Relaxed structures from a DFT study of Zn on Nb's site in LiNbO3 (R3c)

They can include metastable forms and reference structures, such as a clean host or a free molecule. Learned potentials proposed many of the starting structures, and made any amorphous part.

A periodic cell (Li16Nb15O48Zn, charge -3), relaxed in r2SCAN:
80
Lattice="-5.1376 -8.8986 0 -10.2753 0 0 -5.1376 -2.9662 -9.2559" pbc="T T T"
Li -5.141 -2.968 -9.041
Nb -17.995 -10.374 -8.543
Nb -12.847 -10.389 -8.545
Nb -15.401 -5.93 -8.542
Nb -10.274 -5.93 -8.529
O -14.544 -10.553 -7.679
O -9.355 -10.52 -7.698
O -17.279 -8.823 -7.678
O -12.164 -8.821 -7.682
O -14.42 -7.322 -7.672
O -9.315 -7.314 -7.652
O -11.956 -6.079 -7.656
O -6.831 -6.125 -7.688
O -14.714 -4.434 -7.707
O -9.561 -4.406 -7.654
O -11.833 -2.848 -7.681
O -6.756 -2.834 -7.707
Li -15.415 -8.904 -6.96
Li -10.308 -9.029 -6.888
Li -12.935 -4.364 -6.892
Li -7.571 -4.42 -6.898
Zn -5.137 -2.974 -6.251
Nb -12.837 -7.407 -6.232
Nb -7.719 -7.413 -6.233
Nb -10.276 -2.976 -6.232
O -16.104 -10.323 -5.351
O -13.834 -8.785 -5.351
O -11.177 -7.553 -5.354
O -8.424 -5.9 -5.363
O -11.227 -4.348 -5.362
O -10.967 -10.217 -5.328
O -8.659 -8.788 -5.341
O -16.306 -7.588 -5.345
O -13.559 -5.906 -5.343
O -6.222 -4.391 -5.334
O -13.634 -3.191 -5.334
O -8.614 -3.101 -5.337
Li -12.794 -10.386 -4.663
Li -5.16 -5.883 -4.658
Li -12.876 -1.524 -4.658
Li -10.273 -5.934 -4.547
Nb -10.327 -9.014 -3.984
Nb -7.581 -4.432 -3.988
Nb -12.92 -4.343 -3.991
Nb -15.413 -8.896 -3.921
O -9.612 -7.372 -3.086
O -11.853 -5.777 -3.084
O -9.354 -4.643 -3.091
O -11.98 -9.059 -3.003
O -6.811 -9.062 -3.032
O -14.714 -7.372 -3.028
O -6.712 -5.838 -3.004
O -4.27 -4.626 -3.023
O -12.136 -2.894 -3.005
O -7.005 -2.888 -3.016
O -9.304 -1.367 -3.025
O -4.141 -1.39 -3.019
Li -12.793 -7.353 -2.305
Li -7.784 -7.398 -2.308
Li -10.249 -3.045 -2.31
Li -5.136 -2.969 -2.295
Nb -10.278 -5.937 -1.732
Nb -5.151 -5.941 -1.602
Nb -7.711 -1.47 -1.603
Nb -2.559 -1.483 -1.601
O -11.293 -7.275 -0.772
O -8.603 -6.147 -0.771
O -10.922 -4.378 -0.772
O -13.548 -8.853 -0.704
O -8.417 -8.85 -0.738
O -6.111 -7.309 -0.714
O -13.734 -6.09 -0.738
O -5.829 -4.394 -0.712
O -8.682 -2.86 -0.739
O -3.558 -2.852 -0.712
O -6.033 -1.654 -0.706
O -11.174 -1.64 -0.707
Li -10.302 -8.837 -0.01
Li -12.779 -4.46 -0.015
Li -7.745 -4.498 -0.015

A periodic cell (Li16Nb15O48Zn, charge -1), relaxed in r2SCAN:
80
Lattice="-5.1376 -8.8986 0 -10.2753 0 0 -5.1376 -2.9662 -9.2559" pbc="T T T"
Li -12.885 -7.428 -9.228
Li -10.291 -2.967 -9.202
Nb -12.842 -10.409 -8.553
Nb -10.271 -5.952 -8.561
Nb -15.376 -5.908 -8.588
Nb -18.013 -10.393 -8.512
O -14.713 -4.385 -7.786
O -14.557 -10.577 -7.671
O -17.247 -8.828 -7.662
O -14.399 -7.302 -7.69
O -11.96 -6.121 -7.676
O -6.801 -6.114 -7.733
O -6.841 -2.934 -7.723
O -9.359 -10.45 -7.638
O -12.158 -8.882 -7.64
O -9.276 -7.265 -7.615
O -9.623 -4.411 -7.635
O -11.883 -2.865 -7.614
Li -12.885 -4.494 -7.073
Li -7.755 -4.499 -7.041
Li -15.378 -8.898 -6.947
Li -10.267 -8.878 -6.889
Zn -5.298 -2.776 -6.523
Nb -12.839 -7.432 -6.255
Nb -7.614 -7.42 -6.281
Nb -10.267 -2.953 -6.229
O -16.243 -7.61 -5.353
O -11.154 -7.477 -5.378
O -8.132 -5.746 -5.411
O -11.358 -4.277 -5.351
O -8.569 -3.151 -5.366
O -16.106 -10.331 -5.337
O -11.003 -10.133 -5.329
O -13.822 -8.791 -5.349
O -8.65 -8.675 -5.329
O -13.531 -5.907 -5.347
O -5.593 -4.305 -5.113
O -4.286 -3.488 -4.953
Li -7.678 -1.499 -4.656
Li -10.197 -5.939 -4.612
Li -7.655 -10.182 -4.48
Li -15.341 -6.055 -4.538
Nb -10.375 -8.925 -4.019
Nb -15.378 -8.919 -3.89
Nb -12.879 -4.535 -3.919
Nb -7.682 -4.436 -3.899
O -12.306 -2.875 -3.178
O -6.806 -9.074 -3.051
O -9.613 -7.253 -3.11
O -9.33 -4.58 -3.064
Li -5.044 -3.002 -3.139
O -6.971 -2.853 -3.084
O -4.144 -1.285 -3.063
O -11.976 -9.007 -2.977
O -14.73 -7.398 -2.995
O -11.888 -5.827 -2.999
O -6.712 -5.804 -2.983
O -9.278 -1.397 -3.031
O -4.185 -4.768 -2.856
Li -7.745 -7.426 -2.356
Li -10.299 -2.989 -2.276
Li -12.87 -7.414 -2.218
Nb -10.251 -6.018 -1.62
Nb -7.654 -1.48 -1.607
Nb -2.632 -1.493 -1.616
Nb -5.159 -5.941 -1.527
O -10.914 -4.399 -0.816
O -8.662 -2.857 -0.763
O -11.19 -1.7 -0.813
O -13.512 -8.851 -0.692
O -8.452 -8.858 -0.748
O -6.136 -7.377 -0.704
O -11.245 -7.313 -0.69
O -13.73 -6.138 -0.678
O -8.575 -6.129 -0.734
O -3.547 -2.869 -0.697
O -6.031 -1.641 -0.669
O -5.872 -4.464 -0.612
Li -12.766 -4.462 -0.049
Li -10.284 -0.078 -0.007

A periodic cell (Li16Nb15O48Zn, charge -1, atomic moments summing to 1.7 μB), relaxed in r2SCAN:
80
Lattice="-5.1376 -8.8986 0 -10.2753 0 0 -5.1376 -2.9662 -9.2559" pbc="T T T"
Li -5.139 -2.958 -9.117
Nb -18.007 -10.375 -8.539
Nb -12.838 -10.405 -8.542
Nb -15.39 -5.912 -8.541
Nb -10.271 -5.931 -8.526
O -14.545 -10.565 -7.679
O -9.375 -10.532 -7.704
O -12.161 -8.85 -7.672
O -17.285 -8.822 -7.672
O -14.412 -7.317 -7.672
O -11.95 -6.107 -7.651
O -6.808 -6.113 -7.68
O -14.716 -4.415 -7.69
O -11.862 -2.841 -7.669
O -6.738 -2.844 -7.693
O -9.295 -7.298 -7.645
O -9.583 -4.398 -7.645
Li -15.413 -8.904 -6.953
Li -10.285 -8.988 -6.912
Li -12.904 -4.4 -6.909
Li -7.62 -4.421 -6.915
Zn -5.135 -2.968 -6.35
Nb -12.861 -7.424 -6.244
Nb -7.69 -7.424 -6.244
Nb -10.277 -2.949 -6.241
O -16.114 -10.313 -5.356
O -10.956 -10.27 -5.376
O -13.84 -8.8 -5.355
O -11.177 -7.639 -5.359
O -8.349 -5.854 -5.367
O -6.185 -4.366 -5.385
O -11.302 -4.31 -5.372
O -13.704 -3.17 -5.368
O -8.663 -8.764 -5.328
O -16.291 -7.585 -5.347
O -13.537 -5.912 -5.332
O -8.629 -3.116 -5.322
Li -7.673 -1.496 -4.652
Li -2.6 -1.499 -4.653
Li -10.275 -5.92 -4.588
Li -5.141 -5.899 -4.644
Nb -15.41 -8.899 -3.913
Nb -10.275 -8.931 -3.918
Nb -12.879 -4.423 -3.927
Nb -7.677 -4.431 -3.916
O -9.594 -7.356 -3.068
O -11.847 -5.804 -3.074
O -9.383 -4.638 -3.076
O -11.958 -9.077 -3.025
O -6.815 -9.077 -3.036
O -14.724 -7.363 -3.03
O -6.715 -5.815 -3.023
O -4.266 -4.615 -3.038
O -12.155 -2.908 -3.024
O -6.992 -2.902 -3.036
O -9.29 -1.369 -3.03
O -4.157 -1.389 -3.033
Li -12.819 -7.385 -2.309
Li -7.736 -7.406 -2.309
Li -10.264 -3.003 -2.311
Li -5.133 -2.968 -2.27
Nb -10.282 -5.933 -1.636
Nb -5.149 -5.943 -1.594
Nb -7.71 -1.464 -1.596
Nb -2.553 -1.485 -1.597
O -11.285 -7.291 -0.758
O -8.604 -6.126 -0.752
O -10.946 -4.384 -0.757
O -13.541 -8.843 -0.718
O -8.409 -8.848 -0.741
O -6.127 -7.306 -0.724
O -13.734 -6.092 -0.738
O -5.823 -4.394 -0.715
O -8.686 -2.857 -0.74
O -3.56 -2.845 -0.716
O -6.037 -1.659 -0.708
O -11.167 -1.65 -0.714
Li -10.288 -8.871 -0.002
Li -7.721 -4.469 -0.004
Li -12.814 -4.449 -0.003

A periodic cell (Li16Nb15O48Zn, charge +1), relaxed in r2SCAN:
80
Lattice="-5.1376 -8.8986 0 -10.2753 0 0 -5.1376 -2.9662 -9.2559" pbc="T T T"
Li -17.945 -7.416 -9.244
Li -10.282 -2.983 -9.243
Nb -12.849 -10.399 -8.56
Nb -10.231 -5.946 -8.577
Nb -17.993 -10.367 -8.535
Nb -15.364 -5.912 -8.545
O -6.872 -2.991 -7.853
O -14.548 -10.562 -7.675
O -9.345 -10.438 -7.65
O -17.248 -8.814 -7.665
O -14.383 -7.329 -7.668
O -9.23 -7.269 -7.654
O -11.91 -6.203 -7.685
O -6.765 -6.077 -7.656
O -14.59 -4.458 -7.683
O -9.638 -4.399 -7.651
O -12.117 -8.933 -7.596
O -11.884 -2.849 -7.645
Li -12.739 -4.545 -7.078
Li -7.782 -4.479 -6.992
Li -15.389 -8.899 -6.949
Li -10.213 -8.845 -6.948
Zn -5.241 -2.96 -6.864
Nb -12.852 -7.442 -6.266
Nb -7.625 -7.429 -6.258
Nb -10.287 -2.92 -6.25
O -16.108 -10.301 -5.351
O -13.808 -8.805 -5.353
O -11.149 -7.693 -5.369
O -13.484 -5.845 -5.373
O -8.252 -5.802 -5.388
O -11.384 -4.284 -5.386
O -8.671 -8.737 -5.345
O -16.247 -7.568 -5.347
O -8.642 -3.167 -5.339
O -5.952 -4.078 -5.205
O -5.789 -1.683 -5.209
Li -10.187 -5.963 -4.734
O -5.146 -2.942 -4.671
Li -15.359 -5.891 -4.589
Li -7.721 -1.542 -4.562
Li -7.617 -10.194 -4.488
Nb -15.36 -8.882 -3.918
Nb -10.246 -8.839 -3.889
Nb -12.731 -4.609 -3.863
Nb -7.767 -4.458 -3.883
O -6.694 -5.788 -3.054
O -4.191 -4.673 -3.078
O -12.222 -2.928 -3.14
O -4.096 -1.334 -3.07
O -11.912 -9.079 -3.014
O -6.769 -9.085 -3.041
O -14.689 -7.357 -3.027
O -9.535 -7.329 -3.035
O -11.822 -5.934 -2.991
O -9.447 -4.634 -3.048
O -7.089 -2.914 -3.004
O -9.269 -1.353 -3.026
Li -5.13 -2.983 -2.492
Li -7.644 -7.421 -2.315
Li -10.292 -2.946 -2.306
Li -12.84 -7.486 -2.222
Nb -5.112 -5.918 -1.61
Nb -7.683 -1.496 -1.589
Nb -2.579 -1.485 -1.615
Nb -10.231 -5.951 -1.534
O -8.423 -8.839 -0.798
O -6.123 -7.287 -0.754
O -11.147 -1.715 -0.783
O -13.514 -8.824 -0.729
O -11.223 -7.316 -0.702
O -13.705 -6.096 -0.732
O -8.539 -6.084 -0.714
O -10.95 -4.417 -0.72
O -5.801 -4.388 -0.743
O -8.676 -2.866 -0.728
O -3.537 -2.863 -0.732
O -6.02 -1.659 -0.706
Li -15.434 -8.913 -0.312
Li -7.661 -4.43 -0.002

A periodic cell (Li16Nb15O48Zn, charge +3), relaxed in r2SCAN:
80
Lattice="-5.1376 -8.8986 0 -10.2753 0 0 -5.1376 -2.9662 -9.2559" pbc="T T T"
Li -15.42 -11.856 -9.244
Li -12.833 -7.389 -9.209
Nb -17.98 -10.324 -8.56
Nb -15.402 -5.941 -8.561
Nb -10.288 -5.887 -8.556
Nb -12.842 -10.399 -8.506
O -14.472 -4.541 -7.788
O -17.267 -8.765 -7.672
O -14.401 -7.33 -7.662
O -14.572 -10.545 -7.648
O -9.352 -10.259 -7.648
O -12.15 -8.876 -7.603
O -9.227 -7.194 -7.65
O -11.92 -6.173 -7.628
O -6.755 -6.02 -7.585
O -9.675 -4.352 -7.631
O -11.942 -2.798 -7.605
O -6.885 -2.869 -7.538
Zn -5.044 -2.982 -7.275
Li -15.422 -8.869 -6.973
Li -10.266 -8.702 -7.008
Li -12.742 -4.529 -6.994
Li -7.821 -4.463 -6.977
Nb -7.674 -7.407 -6.263
Nb -10.304 -2.874 -6.251
Nb -12.902 -7.446 -6.249
O -11.175 -7.698 -5.352
O -8.292 -5.782 -5.36
O -11.385 -4.286 -5.376
O -3.98 -3.057 -5.378
O -16.183 -10.304 -5.331
O -13.858 -8.806 -5.339
O -8.749 -8.719 -5.341
O -16.295 -7.56 -5.338
O -13.522 -5.865 -5.314
O -5.885 -4.157 -5.267
O -8.666 -3.14 -5.301
Li -10.26 -5.911 -4.955
O -5.057 -3.337 -4.634
Li -7.776 -10.316 -4.548
Li -15.342 -6.042 -4.513
Li -7.898 -1.485 -4.455
Nb -15.46 -8.876 -3.952
Nb -12.691 -4.58 -3.868
Nb -7.868 -4.441 -3.855
Nb -10.194 -8.695 -3.832
O -11.908 -9.119 -3.118
O -6.706 -5.731 -3.05
O -12.232 -2.922 -3.088
O -7.06 -2.872 -3.097
O -4.157 -1.32 -3.098
O -6.811 -9.063 -2.982
O -14.784 -7.378 -2.983
O -11.805 -5.912 -2.985
O -4.201 -4.659 -3.032
O -9.485 -4.583 -2.982
O -9.325 -1.292 -2.978
O -9.488 -7.26 -2.948
Li -12.879 -7.488 -2.296
Li -10.335 -2.896 -2.283
Li -5.147 -2.913 -2.293
Li -7.64 -7.389 -2.238
Nb -5.175 -5.88 -1.58
Nb -7.692 -1.498 -1.602
Nb -2.624 -1.474 -1.605
Nb -10.245 -5.899 -1.476
Li -15.406 -8.905 -1.047
O -13.489 -8.807 -0.751
O -8.686 -2.875 -0.79
O -8.406 -8.83 -0.705
O -11.244 -7.293 -0.694
O -6.148 -7.284 -0.707
O -13.745 -6.065 -0.744
O -8.575 -6.059 -0.658
O -11.015 -4.374 -0.698
O -5.853 -4.366 -0.704
O -3.601 -2.845 -0.741
O -11.204 -1.684 -0.748
O -6.019 -1.642 -0.72
Li -2.615 -4.415 -0.005

A periodic cell (Li16Nb15O48Zn, charge -2, atomic moments summing to 0.9 μB), relaxed in r2SCAN:
80
Lattice="-5.1376 -8.8986 0 -10.2753 0 0 -5.1376 -2.9662 -9.2559" pbc="T T T"
Li -5.126 -2.958 -9.073
Nb -17.99 -10.359 -8.558
Nb -12.836 -10.394 -8.538
Nb -15.403 -5.912 -8.534
Nb -10.272 -5.928 -8.527
O -14.535 -10.553 -7.674
O -9.35 -10.51 -7.72
O -17.28 -8.813 -7.679
O -12.157 -8.841 -7.663
O -14.418 -7.311 -7.668
O -9.304 -7.308 -7.657
O -11.955 -6.097 -7.654
O -6.821 -6.112 -7.679
O -14.726 -4.408 -7.667
O -9.57 -4.4 -7.651
O -11.835 -2.837 -7.69
O -6.732 -2.832 -7.669
Li -15.42 -8.898 -6.951
Li -10.284 -9.009 -6.906
Li -12.915 -4.356 -6.904
Li -7.598 -4.426 -6.887
Zn -5.142 -2.982 -6.292
Nb -12.853 -7.406 -6.234
Nb -7.718 -7.411 -6.232
Nb -10.285 -2.96 -6.241
O -16.112 -10.313 -5.357
O -10.939 -10.258 -5.362
O -13.838 -8.791 -5.354
O -8.436 -5.901 -5.363
O -11.287 -4.321 -5.378
O -8.667 -8.784 -5.336
O -16.307 -7.585 -5.343
O -11.183 -7.599 -5.347
O -13.559 -5.905 -5.335
O -6.233 -4.388 -5.331
O -13.696 -3.165 -5.342
O -8.637 -3.109 -5.328
Li -5.167 -5.891 -4.663
Li -7.667 -1.499 -4.675
Li -2.598 -1.505 -4.672
Li -10.285 -5.917 -4.569
Nb -12.91 -4.378 -3.96
Nb -7.588 -4.439 -3.99
Nb -10.287 -8.96 -3.936
Nb -15.416 -8.895 -3.917
O -9.602 -7.378 -3.064
O -11.863 -5.78 -3.087
O -9.372 -4.66 -3.087
O -11.972 -9.075 -3.031
O -6.817 -9.07 -3.032
O -14.721 -7.365 -3.033
O -6.717 -5.837 -2.998
O -4.273 -4.615 -3.026
O -12.146 -2.898 -3.015
O -7.019 -2.898 -3.011
O -9.306 -1.364 -3.025
O -4.153 -1.385 -3.011
Li -12.805 -7.368 -2.315
Li -7.751 -7.402 -2.303
Li -10.247 -3.03 -2.323
Li -5.146 -2.968 -2.271
Nb -10.263 -5.9 -1.687
Nb -5.155 -5.943 -1.599
Nb -7.714 -1.47 -1.605
Nb -2.548 -1.485 -1.597
O -11.277 -7.271 -0.783
O -13.729 -6.084 -0.755
O -10.94 -4.37 -0.755
O -13.536 -8.843 -0.721
O -8.402 -8.849 -0.727
O -6.116 -7.307 -0.709
O -8.602 -6.129 -0.745
O -5.826 -4.393 -0.711
O -8.694 -2.845 -0.72
O -3.559 -2.846 -0.714
O -6.036 -1.657 -0.709
O -11.168 -1.638 -0.699
Li -10.3 -8.85 -0.012
Li -12.805 -4.452 -0.006
Li -7.726 -4.469 -0.007

A periodic cell (Li16Nb15O48Zn, atomic moments summing to 0.8 μB), relaxed in r2SCAN:
80
Lattice="-5.1376 -8.8986 0 -10.2753 0 0 -5.1376 -2.9662 -9.2559" pbc="T T T"
Li -17.975 -7.432 -9.241
Li -12.799 -7.405 -9.239
Nb -18.023 -10.364 -8.576
Nb -15.395 -5.957 -8.565
Nb -10.25 -5.918 -8.557
Nb -12.857 -10.392 -8.514
O -9.393 -10.584 -7.75
O -14.565 -10.532 -7.658
O -17.318 -8.831 -7.672
O -14.402 -7.333 -7.665
O -9.272 -7.301 -7.687
O -11.928 -6.17 -7.668
O -6.794 -6.108 -7.658
O -14.581 -4.489 -7.744
O -6.854 -2.911 -7.702
O -11.864 -2.84 -7.711
O -12.121 -8.888 -7.593
O -9.632 -4.397 -7.632
Li -10.205 -8.907 -7.083
Li -12.763 -4.503 -7.074
Li -15.446 -8.884 -6.948
Li -7.752 -4.475 -6.906
Zn -5.305 -3.295 -6.641
Nb -7.706 -7.399 -6.252
Nb -10.326 -2.894 -6.263
Nb -12.852 -7.426 -6.237
O -16.132 -10.273 -5.357
O -8.484 -5.915 -5.38
O -13.532 -5.84 -5.376
O -6.286 -4.461 -5.362
O -11.489 -4.208 -5.405
O -13.843 -8.782 -5.345
O -8.715 -8.762 -5.34
O -11.182 -7.687 -5.332
O -16.317 -7.58 -5.339
O -8.71 -3.14 -5.324
O -3.891 -2.589 -5.158
O -5.097 -1.994 -5.072
Li -5.149 -5.884 -4.667
Li -10.264 -5.859 -4.602
Li -7.626 -10.236 -4.512
Li -7.904 -1.52 -4.49
Nb -7.611 -4.478 -4.011
Nb -15.406 -8.85 -3.911
Nb -10.185 -8.821 -3.87
Nb -12.817 -4.528 -3.87
O -11.915 -9.172 -3.16
O -9.433 -4.701 -3.087
O -4.28 -4.602 -3.097
O -12.213 -2.909 -3.058
O -7.04 -2.907 -3.075
O -9.295 -1.352 -3.054
O -6.799 -9.071 -3.02
O -14.699 -7.338 -3.038
O -9.528 -7.343 -2.987
O -11.87 -5.859 -3.042
O -6.73 -5.845 -2.999
O -4.126 -1.271 -2.889
Li -10.256 -2.994 -2.395
Li -5.14 -2.944 -2.359
Li -12.798 -7.463 -2.261
Li -7.663 -7.414 -2.238
Nb -10.199 -5.858 -1.588
Nb -5.159 -5.922 -1.616
Nb -7.694 -1.517 -1.635
Nb -2.548 -1.471 -1.558
O -13.489 -8.835 -0.805
O -11.255 -7.254 -0.793
O -13.74 -6.086 -0.751
O -8.674 -2.887 -0.766
O -8.385 -8.816 -0.716
O -6.126 -7.278 -0.702
O -8.569 -6.071 -0.676
O -10.983 -4.359 -0.745
O -5.809 -4.374 -0.74
O -3.526 -2.848 -0.685
O -6.029 -1.669 -0.725
O -11.128 -1.643 -0.712
Li -15.358 -8.874 -0.049
Li -10.323 -8.847 -0.043

A periodic cell (Li16Nb15O48Zn, charge +2, atomic moments summing to 0.9 μB), relaxed in r2SCAN:
80
Lattice="-5.1376 -8.8986 0 -10.2753 0 0 -5.1376 -2.9662 -9.2559" pbc="T T T"
Li -17.958 -7.416 -9.235
Li -12.798 -7.407 -9.248
Li -10.285 -2.986 -9.231
Nb -12.868 -10.384 -8.551
Nb -10.236 -5.94 -8.558
Nb -18 -10.37 -8.526
Nb -15.358 -5.95 -8.549
O -6.989 -2.988 -7.759
O -14.571 -10.559 -7.671
O -17.262 -8.809 -7.658
O -14.371 -7.356 -7.665
O -11.905 -6.218 -7.665
O -14.501 -4.558 -7.654
O -9.316 -10.418 -7.558
O -12.11 -8.936 -7.592
O -9.22 -7.251 -7.636
O -6.742 -6.067 -7.623
O -9.661 -4.391 -7.636
O -11.895 -2.843 -7.62
Zn -5.222 -3.035 -7.238
Li -15.396 -8.901 -6.981
Li -10.218 -8.815 -6.969
Li -12.695 -4.563 -7.028
Li -7.831 -4.505 -6.972
Nb -12.85 -7.456 -6.257
Nb -7.623 -7.427 -6.257
Nb -10.294 -2.901 -6.25
O -11.138 -7.71 -5.356
O -8.265 -5.796 -5.383
O -11.383 -4.282 -5.371
O -16.122 -10.295 -5.345
O -13.807 -8.821 -5.346
O -8.665 -8.729 -5.318
O -16.24 -7.547 -5.341
O -13.466 -5.868 -5.344
O -5.848 -3.993 -5.324
O -8.642 -3.163 -5.32
O -5.779 -1.75 -5.244
Li -10.224 -5.951 -4.84
O -5.235 -2.9 -4.772
Li -15.344 -5.881 -4.576
Li -7.617 -10.212 -4.46
Li -7.791 -1.525 -4.532
Nb -15.368 -8.868 -3.952
Nb -10.202 -8.786 -3.86
Nb -7.834 -4.461 -3.87
Nb -12.711 -4.62 -3.831
O -11.887 -9.111 -3.053
O -6.682 -5.753 -3.081
O -4.199 -4.661 -3.089
O -12.22 -2.929 -3.125
O -4.091 -1.339 -3.076
O -6.742 -9.085 -3.001
O -14.707 -7.376 -2.991
O -9.507 -7.297 -3.004
O -11.812 -5.945 -2.963
O -9.458 -4.619 -3.013
O -7.074 -2.908 -3.041
O -9.279 -1.316 -2.99
Li -7.626 -7.401 -2.294
Li -5.108 -2.979 -2.343
Li -10.311 -2.924 -2.293
Li -12.836 -7.502 -2.234
Nb -5.116 -5.899 -1.605
Nb -7.663 -1.515 -1.595
Nb -2.589 -1.486 -1.597
Nb -10.254 -5.948 -1.499
Li -15.4 -8.906 -1
O -8.43 -8.835 -0.79
O -11.158 -1.704 -0.751
O -13.487 -8.833 -0.727
O -11.229 -7.322 -0.68
O -6.13 -7.275 -0.746
O -13.725 -6.101 -0.711
O -8.555 -6.079 -0.701
O -10.968 -4.408 -0.71
O -5.808 -4.372 -0.741
O -8.67 -2.88 -0.747
O -3.55 -2.872 -0.727
O -5.998 -1.669 -0.714

A periodic cell (Li16Nb15O48Zn, charge -5), relaxed in r2SCAN:
80
Lattice="-5.1376 -8.8986 0 -10.2753 0 0 -5.1376 -2.9662 -9.2559" pbc="T T T"
Li -5.134 -2.94 -9.046
Nb -12.816 -10.446 -8.614
Nb -10.243 -5.984 -8.62
Nb -17.987 -10.352 -8.535
Nb -15.401 -5.917 -8.546
O -14.544 -10.532 -7.662
O -9.348 -10.498 -7.686
O -17.252 -8.822 -7.658
O -14.443 -7.31 -7.668
O -9.283 -7.336 -7.655
O -6.827 -6.108 -7.678
O -14.695 -4.425 -7.708
O -6.731 -2.859 -7.692
O -11.854 -2.841 -7.675
O -12.212 -8.839 -7.627
O -11.959 -6.061 -7.649
O -9.602 -4.424 -7.593
Li -15.38 -8.909 -6.956
Li -10.33 -9.02 -6.905
Li -12.909 -4.371 -6.915
Li -7.589 -4.425 -6.893
Nb -12.767 -7.382 -6.315
Nb -10.205 -2.978 -6.312
Zn -5.149 -2.966 -6.252
Nb -7.73 -7.404 -6.229
O -11.137 -7.537 -5.356
O -13.563 -5.874 -5.351
O -8.43 -5.892 -5.353
O -16.106 -10.312 -5.347
O -10.977 -10.203 -5.32
O -8.645 -8.789 -5.325
O -13.833 -8.7 -5.297
O -16.317 -7.557 -5.343
O -6.209 -4.406 -5.322
O -11.229 -4.264 -5.29
O -13.669 -3.145 -5.328
O -8.572 -3.09 -5.333
Li -12.809 -10.347 -4.679
Li -15.411 -5.901 -4.675
Li -12.842 -1.527 -4.663
Li -10.277 -5.888 -4.552
Nb -12.909 -4.386 -4.082
Nb -10.33 -8.995 -3.985
Nb -15.384 -8.947 -4.009
Nb -7.574 -4.414 -3.976
O -9.598 -7.359 -3.076
O -11.843 -5.79 -3.068
O -9.35 -4.622 -3.086
O -11.977 -9.038 -2.992
O -6.817 -9.042 -3.022
O -14.762 -7.396 -2.964
O -6.741 -5.827 -2.988
O -4.272 -4.608 -3.003
O -12.186 -2.909 -2.965
O -6.976 -2.882 -3.002
O -9.275 -1.389 -3.029
O -4.166 -1.366 -3.008
Li -12.806 -7.353 -2.311
Li -7.763 -7.407 -2.297
Li -10.275 -3.047 -2.338
Li -5.097 -2.972 -2.287
Nb -10.284 -5.936 -1.726
Nb -5.08 -5.942 -1.681
Nb -2.486 -1.459 -1.684
Nb -7.722 -1.464 -1.598
O -11.274 -7.283 -0.756
O -8.617 -6.11 -0.764
O -10.931 -4.371 -0.766
O -13.552 -8.847 -0.691
O -8.424 -8.824 -0.733
O -13.691 -6.084 -0.73
O -5.832 -4.38 -0.7
O -8.662 -2.867 -0.727
O -3.557 -2.77 -0.661
O -11.13 -1.636 -0.714
O -6.044 -1.623 -0.705
O -6.112 -7.234 -0.64
Li -10.27 -8.852 -0.021
Li -7.706 -4.517 -0.018
Li -12.787 -4.42 -0.033

A periodic cell (Li16Nb15O48Zn, charge -4, atomic moments summing to 0.9 μB), relaxed in r2SCAN:
80
Lattice="-5.1376 -8.8986 0 -10.2753 0 0 -5.1376 -2.9662 -9.2559" pbc="T T T"
Li -5.142 -2.958 -9.038
Nb -12.836 -10.433 -8.582
Nb -10.257 -5.972 -8.59
Nb -17.991 -10.366 -8.541
Nb -15.404 -5.923 -8.544
O -14.546 -10.538 -7.659
O -9.352 -10.515 -7.699
O -17.267 -8.827 -7.67
O -14.432 -7.314 -7.673
O -9.299 -7.331 -7.655
O -6.831 -6.122 -7.685
O -14.709 -4.431 -7.707
O -6.747 -2.854 -7.695
O -11.841 -2.847 -7.683
O -12.2 -8.839 -7.649
O -11.959 -6.066 -7.644
O -9.59 -4.418 -7.622
Li -15.4 -8.902 -6.952
Li -10.329 -9.035 -6.9
Li -12.928 -4.356 -6.899
Li -7.587 -4.43 -6.897
Nb -12.792 -7.391 -6.288
Nb -10.237 -2.99 -6.278
Nb -7.732 -7.414 -6.234
Zn -5.15 -2.973 -6.239
O -11.157 -7.549 -5.356
O -8.43 -5.901 -5.359
O -16.109 -10.331 -5.341
O -10.974 -10.215 -5.328
O -8.654 -8.796 -5.336
O -13.839 -8.733 -5.319
O -16.316 -7.585 -5.35
O -13.567 -5.898 -5.333
O -6.219 -4.407 -5.329
O -11.232 -4.307 -5.321
O -13.654 -3.178 -5.338
O -8.595 -3.1 -5.335
Li -12.805 -10.366 -4.678
Li -5.159 -5.905 -4.664
Li -12.866 -1.532 -4.663
Li -10.278 -5.917 -4.551
Nb -10.332 -9.006 -3.984
Nb -15.395 -8.937 -3.981
Nb -12.924 -4.382 -4.039
Nb -7.58 -4.426 -3.982
O -9.607 -7.37 -3.084
O -11.852 -5.79 -3.078
O -9.354 -4.638 -3.089
O -11.982 -9.055 -3
O -6.816 -9.05 -3.02
O -14.751 -7.389 -2.991
O -6.727 -5.837 -2.999
O -4.276 -4.61 -3.002
O -12.172 -2.913 -2.981
O -6.992 -2.892 -3.009
O -9.289 -1.386 -3.029
O -4.154 -1.378 -3.017
Li -12.808 -7.359 -2.313
Li -7.777 -7.403 -2.302
Li -10.267 -3.051 -2.325
Li -5.122 -2.965 -2.279
Nb -10.284 -5.937 -1.726
Nb -2.513 -1.469 -1.658
Nb -5.11 -5.951 -1.649
Nb -7.724 -1.472 -1.603
O -11.285 -7.285 -0.767
O -8.616 -6.135 -0.771
O -10.931 -4.381 -0.769
O -13.549 -8.853 -0.702
O -8.424 -8.843 -0.725
O -6.117 -7.265 -0.666
O -13.712 -6.089 -0.737
O -5.835 -4.396 -0.697
O -8.677 -2.869 -0.734
O -3.564 -2.8 -0.683
O -11.15 -1.641 -0.712
O -6.043 -1.649 -0.711
Li -10.294 -8.856 -0.01
Li -7.732 -4.511 -0.014
Li -12.788 -4.439 -0.025
